Relaxed structures: NiHfAs2

The outermost plane of As on both faces of a (100) film of NiHfAs2 was replaced by P, Sb or Bi. The film has 20 atoms in its cell. They relaxed, at the in-plane lattice that an earlier step gave it.

A (100) film of NiHfAs2, about 10 Å thick (on the ordered crystal's own axes), relaxed in PBEsol:
20
Lattice="3.7859 0 0 0 8.7103 0 0 0 20.5673" pbc="T T F"
As 0 1.134 6.298
As 1.893 4.484 6.342
Ni 1.893 8.696 6.733
Hf 0 6.544 6.816
As 0 4.33 8.241
Hf 1.893 2.236 8.323
Ni 0 0.099 8.481
As 1.893 7.273 8.511
Ni 1.893 0.051 10.284
As 0 1.57 10.284
As 1.893 4.312 10.284
Hf 0 6.389 10.284
Ni 0 0.099 12.086
As 1.893 7.273 12.056
Hf 1.893 2.236 12.244
As 0 4.33 12.326
Hf 0 6.544 13.751
Ni 1.893 8.696 13.834
As 1.893 4.484 14.225
As 0 1.134 14.269

A (100) film of NiHfAs2, about 10 Å thick (on the ordered crystal's own axes), with P for the outermost As, relaxed in PBEsol:
20
Lattice="3.7859 0 0 0 8.7103 0 0 0 20.9703" pbc="T T F"
P 0 0.982 6.721
P 1.893 4.55 6.71
Ni 1.893 8.695 6.88
Hf 0 6.552 7.02
Hf 1.893 2.262 8.324
As 0 4.347 8.445
As 1.893 7.298 8.725
Ni 0 0.087 8.763
Ni 1.893 0.119 10.485
As 0 1.63 10.485
As 1.893 4.266 10.485
Hf 0 6.354 10.485
Ni 0 0.087 12.208
As 1.893 7.298 12.246
As 0 4.347 12.525
Hf 1.893 2.262 12.646
Hf 0 6.552 13.95
Ni 1.893 8.695 14.091
P 0 0.982 14.249
P 1.893 4.55 14.26

A (100) film of NiHfAs2, about 10 Å thick (on the ordered crystal's own axes), with Sb for the outermost As, relaxed in PBEsol:
20
Lattice="3.7859 0 0 0 8.7103 0 0 0 20.9703" pbc="T T F"
Sb 0 1.254 6.155
Sb 1.893 4.397 6.22
Hf 0 6.594 6.985
Ni 1.893 8.667 6.962
As 0 4.318 8.403
Ni 0 0.118 8.627
Hf 1.893 2.233 8.609
As 1.893 7.24 8.72
Ni 1.893 0.04 10.485
As 0 1.538 10.485
As 1.893 4.322 10.485
Hf 0 6.374 10.485
Ni 0 0.118 12.344
As 1.893 7.24 12.251
Hf 1.893 2.233 12.361
As 0 4.318 12.567
Hf 0 6.594 13.985
Ni 1.893 8.667 14.008
Sb 0 1.254 14.815
Sb 1.893 4.397 14.751

A (100) film of NiHfAs2, about 10 Å thick (on the ordered crystal's own axes), with Bi for the outermost As, relaxed in PBEsol:
20
Lattice="3.7859 0 0 0 8.7103 0 0 0 20.9703" pbc="T T F"
Bi 0 1.221 5.877
Bi 1.893 4.368 6.044
Hf 0 6.644 6.993
Ni 1.893 8.693 6.992
As 0 4.302 8.354
Ni 0 0.141 8.615
Hf 1.893 2.221 8.632
As 1.893 7.23 8.731
Ni 1.893 0.048 10.485
As 0 1.545 10.485
As 1.893 4.326 10.485
Hf 0 6.357 10.485
As 1.893 7.23 12.239
Hf 1.893 2.221 12.338
Ni 0 0.141 12.355
As 0 4.302 12.617
Hf 0 6.644 13.977
Ni 1.893 8.693 13.978
Bi 1.893 4.368 14.926
Bi 0 1.221 15.093
